Relaxed structures: In3AlN3Sb

Shear strain was applied to In3AlN3Sb between [100] and [001]. The strain is the decrease of the right angle between them, in hundredths of a radian. Indices refer to the conventional cell of the ordered crystal (Pmm2). Only the atoms relaxed in the strained cells.

In3AlN3Sb (Pmm2), +1.2% shear strain between [100] and [001], relaxed in PBEsol (VASP):
{"group": "Pm", "cell": {"a": 3.646, "b": 7.275, "c": 5.376, "beta": 90.69}, "sites": [["Al", "1b", 0.9973, 0.5, 0.8757], ["In", "1a", 0.0028, 0, 0.7162], ["In", "2c", 0.5038, 0.2178, 0.2111], ["N", "1a", 0.5008, 0, 0.4861], ["N", "2c", 0, 0.2461, 0.9832], ["Sb", "1b", 0.4916, 0.5, 0.5336]]}

In3AlN3Sb (Pmm2), +2.4% shear strain between [100] and [001], relaxed in PBEsol (VASP):
{"group": "Pm", "cell": {"a": 3.647, "b": 7.275, "c": 5.377, "beta": 91.38}, "sites": [["Al", "1b", 0.9947, 0.5, 0.8757], ["In", "1a", 0.0056, 0, 0.7163], ["In", "2c", 0.5075, 0.2179, 0.2112], ["N", "1a", 0.5016, 0, 0.486], ["N", "2c", 0.9999, 0.2462, 0.9832], ["Sb", "1b", 0.4832, 0.5, 0.5334]]}

In3AlN3Sb (Pmm2), +3.6% shear strain between [100] and [001], relaxed in PBEsol (VASP):
{"group": "Pm", "cell": {"a": 3.647, "b": 7.275, "c": 5.377, "beta": 92.06}, "sites": [["Al", "1b", 0.9922, 0.5, 0.8756], ["In", "1a", 0.0082, 0, 0.7165], ["In", "2c", 0.5113, 0.2181, 0.2113], ["N", "1a", 0.5024, 0, 0.4858], ["N", "2c", 0.9998, 0.2462, 0.9832], ["Sb", "1b", 0.475, 0.5, 0.5331]]}
